Relaxed structures: Zn2HfO4

In Zn2HfO4, every Hf atom was replaced by Ti, Ge or Zr. Each began in the structure of Zn2HfO4, and the atoms and the lattice relaxed within its symmetry.

Zn2HfO4 (Fd-3m), relaxed in r2SCAN (our DFT code):
{"group": "Fd-3m", "origin": 2, "cell": {"a": 8.659}, "sites": [["Hf", "8b", 0.125, 0.125, 0.625], ["O", "32e", 0.0059, 0.0059, 0.2441], ["Zn", "16c", 0, 0, 0]]}

Zn2HfO4 (Fd-3m), relaxed in vdW-DF3-opt2 (Quantum ESPRESSO):
{"group": "Fd-3m", "origin": 2, "cell": {"a": 8.697}, "sites": [["Hf", "8b", 0.125, 0.125, 0.625], ["O", "32e", 0.0058, 0.0058, 0.2442], ["Zn", "16c", 0, 0, 0]]}

Zn2HfO4 (Fd-3m), relaxed in LDA (GPAW):
{"group": "Fd-3m", "origin": 2, "cell": {"a": 8.539}, "sites": [["Hf", "8b", 0.125, 0.125, 0.625], ["O", "32e", 0.0068, 0.0068, 0.2432], ["Zn", "16c", 0, 0, 0]]}

Zn2HfO4 (Fd-3m), relaxed in r2SCAN+rVV10 (our DFT code):
{"group": "Fd-3m", "origin": 2, "cell": {"a": 8.633}, "sites": [["Hf", "8b", 0.125, 0.125, 0.625], ["O", "32e", 0.0061, 0.0061, 0.2439], ["Zn", "16c", 0, 0, 0]]}

Zn2TiO4 (Fd-3m), relaxed in r2SCAN (our DFT code):
{"group": "Fd-3m", "origin": 2, "cell": {"a": 8.436}, "sites": [["O", "32e", 0.0009, 0.0009, 0.2491], ["Ti", "8b", 0.125, 0.125, 0.625], ["Zn", "16c", 0, 0, 0]]}

Zn2TiO4 (Fd-3m), relaxed in PBEsol (VASP):
{"group": "Fd-3m", "origin": 2, "cell": {"a": 8.435}, "sites": [["O", "32e", 0.0009, 0.0009, 0.2491], ["Ti", "8b", 0.125, 0.125, 0.625], ["Zn", "16c", 0, 0, 0]]}

Zn2TiO4 (Fd-3m), relaxed in vdW-DF3-opt2 (Quantum ESPRESSO):
{"group": "Fd-3m", "origin": 2, "cell": {"a": 8.474}, "sites": [["O", "32e", 0.0008, 0.0008, 0.2492], ["Ti", "8b", 0.125, 0.125, 0.625], ["Zn", "16c", 0, 0, 0]]}

Zn2TiO4 (Fd-3m), relaxed in LDA (GPAW):
{"group": "Fd-3m", "origin": 2, "cell": {"a": 8.318}, "sites": [["O", "32e", 0.0018, 0.0018, 0.2482], ["Ti", "8b", 0.125, 0.125, 0.625], ["Zn", "16c", 0, 0, 0]]}

Zn2TiO4 (Fd-3m), relaxed in r2SCAN+rVV10 (our DFT code):
{"group": "Fd-3m", "origin": 2, "cell": {"a": 8.413}, "sites": [["O", "32e", 0.0011, 0.0011, 0.2489], ["Ti", "8b", 0.125, 0.125, 0.625], ["Zn", "16c", 0, 0, 0]]}

Zn2GeO4 (Fd-3m), relaxed in r2SCAN (our DFT code):
{"group": "Fd-3m", "origin": 2, "cell": {"a": 8.329}, "sites": [["Ge", "8b", 0.125, 0.125, 0.625], ["O", "32e", 0.0014, 0.0014, 0.7486], ["Zn", "16c", 0, 0, 0]]}

Zn2GeO4 (Fd-3m), relaxed in PBEsol (VASP):
{"group": "Fd-3m", "origin": 2, "cell": {"a": 8.345}, "sites": [["Ge", "8b", 0.125, 0.125, 0.625], ["O", "32e", 0.001, 0.001, 0.749], ["Zn", "16c", 0, 0, 0]]}

Zn2GeO4 (Fd-3m), relaxed in vdW-DF3-opt2 (Quantum ESPRESSO):
{"group": "Fd-3m", "origin": 2, "cell": {"a": 8.384}, "sites": [["Ge", "8b", 0.125, 0.125, 0.625], ["O", "32e", 0.0009, 0.0009, 0.7491], ["Zn", "16c", 0, 0, 0]]}

Zn2GeO4 (Fd-3m), relaxed in LDA (GPAW):
{"group": "Fd-3m", "origin": 2, "cell": {"a": 8.246}, "sites": [["Ge", "8b", 0.125, 0.125, 0.625], ["O", "32e", 0.0003, 0.0003, 0.2497], ["Zn", "16c", 0, 0, 0]]}

Zn2GeO4 (Fd-3m), relaxed in r2SCAN+rVV10 (our DFT code):
{"group": "Fd-3m", "origin": 2, "cell": {"a": 8.306}, "sites": [["Ge", "8b", 0.125, 0.125, 0.625], ["O", "32e", 0.0013, 0.0013, 0.7487], ["Zn", "16c", 0, 0, 0]]}

Zn2ZrO4 (Fd-3m), relaxed in PBEsol (VASP):
{"group": "Fd-3m", "origin": 2, "cell": {"a": 8.68}, "sites": [["O", "32e", 0.0065, 0.0065, 0.2435], ["Zn", "16c", 0, 0, 0], ["Zr", "8b", 0.125, 0.125, 0.625]]}

Zn2ZrO4 (Fd-3m), relaxed in vdW-DF3-opt2 (Quantum ESPRESSO):
{"group": "Fd-3m", "origin": 2, "cell": {"a": 8.72}, "sites": [["O", "32e", 0.0064, 0.0064, 0.2436], ["Zn", "16c", 0, 0, 0], ["Zr", "8b", 0.125, 0.125, 0.625]]}

Zn2ZrO4 (Fd-3m), relaxed in LDA (GPAW):
{"group": "Fd-3m", "origin": 2, "cell": {"a": 8.543}, "sites": [["O", "32e", 0.0068, 0.0068, 0.2432], ["Zn", "16c", 0, 0, 0], ["Zr", "8b", 0.125, 0.125, 0.625]]}

Zn2ZrO4 (Fd-3m), relaxed in r2SCAN+rVV10 (our DFT code):
{"group": "Fd-3m", "origin": 2, "cell": {"a": 8.662}, "sites": [["O", "32e", 0.0068, 0.0068, 0.2432], ["Zn", "16c", 0, 0, 0], ["Zr", "8b", 0.125, 0.125, 0.625]]}

Zn2TiO4 (Fd-3m), held on the lattice of Zn2HfO4, relaxed in r2SCAN (our DFT code):
{"group": "Fd-3m", "origin": 2, "cell": {"a": 8.659}, "sites": [["O", "32e", 0.0003, 0.0003, 0.7497], ["Ti", "8b", 0.125, 0.125, 0.625], ["Zn", "16c", 0, 0, 0]]}

Zn2TiO4 (Fd-3m), held on the lattice of Zn2HfO4, relaxed in PBEsol (VASP):
{"group": "Fd-3m", "origin": 2, "cell": {"a": 8.648}, "sites": [["O", "32e", 0.0002, 0.0002, 0.7498], ["Ti", "8b", 0.125, 0.125, 0.625], ["Zn", "16c", 0, 0, 0]]}

Zn2TiO4 (Fd-3m), held on the lattice of Zn2HfO4, relaxed in vdW-DF3-opt2 (Quantum ESPRESSO):
{"group": "Fd-3m", "origin": 2, "cell": {"a": 8.698}, "sites": [["O", "32e", 0.0004, 0.0004, 0.7496], ["Ti", "8b", 0.125, 0.125, 0.625], ["Zn", "16c", 0, 0, 0]]}

Zn2TiO4 (Fd-3m), held on the lattice of Zn2HfO4, relaxed in LDA (GPAW):
{"group": "Fd-3m", "origin": 2, "cell": {"a": 8.539}, "sites": [["O", "32e", 0.0007, 0.0007, 0.2493], ["Ti", "8b", 0.125, 0.125, 0.625], ["Zn", "16c", 0, 0, 0]]}

Zn2TiO4 (Fd-3m), held on the lattice of Zn2HfO4, relaxed in r2SCAN+rVV10 (our DFT code):
{"group": "Fd-3m", "origin": 2, "cell": {"a": 8.633}, "sites": [["O", "32e", 0.0001, 0.0001, 0.7499], ["Ti", "8b", 0.125, 0.125, 0.625], ["Zn", "16c", 0, 0, 0]]}
